Orthorhombic Nb2TaGeO8 from first principles

This crystal was modelled from Hf2ZrTiO8 (Pmm2; itself made from HfO2 by substitution) by replacing Ti by Ge, then replacing Zr by Ta, then replacing Hf by Nb.

Structure relaxed by PBEsol in the program VASP. Relaxed separately: the machine-learned potential SevenNet-l3i5.

Computing times, on virtual CPUs of a shared server
Method | k-points | One run
PBEsol (VASP) | 9×9×3 | 4.1 min on 2 CPUs
SevenNet-l3i5 | n/a | 1 s on 1 CPU
One run is the wall time to compute the 12-atom cell from scratch, at fixed geometry with those k-points, plus any analysis of its bands, orbitals and charges, which differs between methods.

A machine-learned potential finds that this structure, once disturbed, distorts and gains at least 135 meV per atom.

The crystal is orthorhombic (Pmm2). Its primitive cell in POSCAR format:
Nb2TaGeO8
1.0
3.5068 0 0
0 3.4827 0
0 0 10.319
O Ge Ta Nb
8 1 1 2
Direct
0 0.5 0.3631
0.5 0 0.4004
0.5 0 0.1582
0 0.5 0.1267
0 0.5 0.838
0.5 0 0.8724
0.5 0 0.6376
0 0.5 0.6004
0 0 0.0057
0.5 0.5 0.7552
0.5 0.5 0.2446
0 0 0.4977

Formation energy (eV/atom): PBEsol gives −2.321, SevenNet-l3i5 gives −2.189
Volume per atom (Å³): PBEsol gives 10.50, SevenNet-l3i5 gives 11.43

It has no band gap in PBEsol, and the states at the Fermi level are mainly Nb d.

At 0 K, SevenNet-l3i5 finds it unstable, with imaginary vibration at the zone centre (down to 153i cm⁻¹).